Relaxed structures: YTaO4

In YTaO4, one Ta atom in 4 was replaced by Zr or W. All runs used one cell of 24 atoms, in which the atoms and the lattice relaxed.

Zr substituting for Ta in YTaO4 (P2/c), 1 in 4, spin-polarized, relaxed in PBEsol (VASP):
24
Lattice="-4.5751 0 -5.2897 5.1391 5.3948 0.0344 5.1391 -5.3948 0.0344" pbc="T T T"
O -0.818 2.99 -5.207
O -0.798 -2.386 -5.137
O -3.278 -0.373 -4.771
O 1.836 -0.379 -4.788
Ta 2.995 -1.629 -3.94
Y 0.423 1.293 -3.941
Y 5.562 1.285 -3.907
Ta 2.99 3.766 -3.909
O -0.99 -0.379 -3.095
O 4.124 -0.373 -3.112
O 1.644 -2.386 -2.746
O 1.664 2.99 -2.676
O 4.081 -2.947 -2.567
O 4.05 2.399 -2.512
O 6.58 0.325 -2.142
O 1.521 0.409 -2.119
Zr 2.711 -3.827 -1.297
Y 0.17 -1.293 -1.294
Y 5.251 -1.293 -1.299
Ta 2.711 1.62 -1.297
O 3.9 0.409 -0.474
O 9.119 0.325 -0.382
O 6.51 -2.996 -0.047
O 6.479 2.448 0.008
